Relaxed structures: NbRhNi4

In NbRhNi4, one Nb atom in 4 was replaced by Cr, Hf or Ta. All runs used one cell of 24 atoms, in which the atoms and the lattice relaxed.

Cr substituting for Nb in NbRhNi4 (F-43m), 1 in 4, spin-polarized, relaxed in r2SCAN (VASP):
{"group": "P-43m", "cell": {"a": 6.597}, "sites": [["Cr", "1a", 0, 0, 0], ["Nb", "3c", 0, 0.5, 0.5], ["Ni", "4e", 0.3757, 0.3757, 0.3757], ["Ni", "12i", 0.1238, 0.1238, 0.3754], ["Rh", "4e", 0.2504, 0.2504, 0.7496]]}

Cr substituting for Nb in NbRhNi4 (F-43m), 1 in 4, spin-polarized, relaxed in PBEsol (VASP):
{"group": "P-43m", "cell": {"a": 6.547}, "sites": [["Cr", "1a", 0, 0, 0], ["Nb", "3c", 0, 0.5, 0.5], ["Ni", "4e", 0.3751, 0.3751, 0.3751], ["Ni", "12i", 0.1237, 0.1237, 0.3736], ["Rh", "4e", 0.2479, 0.2479, 0.7521]]}

Hf substituting for Nb in NbRhNi4 (F-43m), 1 in 4, relaxed in r2SCAN (VASP):
{"group": "P-43m", "cell": {"a": 6.615}, "sites": [["Hf", "1a", 0, 0, 0], ["Nb", "3c", 0, 0.5, 0.5], ["Ni", "4e", 0.3757, 0.3757, 0.3757], ["Ni", "12i", 0.1251, 0.1251, 0.3773], ["Rh", "4e", 0.2528, 0.2528, 0.7472]]}

Hf substituting for Nb in NbRhNi4 (F-43m), 1 in 4, relaxed in PBEsol (VASP):
{"group": "P-43m", "cell": {"a": 6.589}, "sites": [["Hf", "1a", 0, 0, 0], ["Nb", "3c", 0, 0.5, 0.5], ["Ni", "4e", 0.3757, 0.3757, 0.3757], ["Ni", "12i", 0.1252, 0.1252, 0.3774], ["Rh", "4e", 0.2528, 0.2528, 0.7472]]}

Ta substituting for Nb in NbRhNi4 (F-43m), 1 in 4, relaxed in r2SCAN (VASP):
{"group": "P-43m", "cell": {"a": 6.596}, "sites": [["Nb", "3c", 0, 0.5, 0.5], ["Ni", "4e", 0.3756, 0.3756, 0.3756], ["Ni", "12i", 0.1242, 0.1242, 0.3753], ["Rh", "4e", 0.2498, 0.2498, 0.7502], ["Ta", "1a", 0, 0, 0]]}

Ta substituting for Nb in NbRhNi4 (F-43m), 1 in 4, relaxed in PBEsol (VASP):
{"group": "P-43m", "cell": {"a": 6.571}, "sites": [["Nb", "3c", 0, 0.5, 0.5], ["Ni", "4e", 0.3756, 0.3756, 0.3756], ["Ni", "12i", 0.1243, 0.1243, 0.3753], ["Rh", "4e", 0.2498, 0.2498, 0.7502], ["Ta", "1a", 0, 0, 0]]}
